Hf3CoSi3 (C2/m)

The starting structure is a calculated one from the Alexandria database (agm005930943).

The geometry is from r2SCAN (our DFT code, 500 eV cutoff) under symmetry constraints. Single-point runs followed with the hybrid HSE06 (our DFT code). Values from PBEsol (our DFT code) and the machine-learned potential MACE-MPA-0 follow a separate relaxation.

Computing times, on virtual CPUs of a shared AMD EPYC server
Method | k-points | One run
r2SCAN (our DFT code) | 10×10×3 | 66 s on 6 CPUs
r2SCAN (VASP) | 10×10×3 | not given
PBEsol (our DFT code) | 10×10×3 | 1.7 min on 2 CPUs
MS-PBEl (VASP) | 10×10×3 | not given
LAK (VASP) | 10×10×3 | not given
HSE06 (our DFT code) | 10×10×3 | 84 s on 16 CPUs
MACE-MPA-0 | n/a | under 1 s on 1 CPU
One run is the wall time to compute the 14-atom cell from scratch, at fixed geometry with those k-points, plus any analysis of its bands, orbitals and charges, which differs between methods.

The properties listed below are for a state with no moment on Co. HSE06 tends to make a metal's bands too wide and its moments too large, so a GGA is often nearer to measurement. The density of states is a broadened average over interpolated bands, and can be 20% or more from the value at the Fermi level itself. A review of the runs doubts the density of states, as the average over energy may be far from the value at the Fermi level itself, and can even change the other way.

{"space_group": "C2/m (No. 12)", "abc_angstrom": [9.811, 3.805, 12.658], "angles": [90, 110.54, 90], "sites": [["Si", "4i", 0.3674, 0, 0.4515], ["Si", "4i", 0.6149, 0, 0.0755], ["Si", "4i", 0.5407, 0, 0.2388], ["Co", "4i", 0.2607, 0, 0.5868], ["Hf", "4i", 0.0214, 0, 0.3789], ["Hf", "4i", 0.8935, 0, 0.0807], ["Hf", "4i", 0.2476, 0, 0.2269]]}

At 0 K, PBEsol finds no imaginary vibration at the zone centre.

Property | Method and value
Formation energy (eV/atom) | r2SCAN gives −0.845, PBEsol gives −0.916, MACE-MPA-0 gives −0.851
Bulk modulus (GPa) | PBEsol gives 174, MACE-MPA-0 gives 162
Density of states within 0.4 eV of E_F (states/eV per atom) | r2SCAN gives 0.47, PBEsol gives 0.50, HSE06 gives 0.36
Shear modulus (GPa) | PBEsol gives 103, MACE-MPA-0 gives 100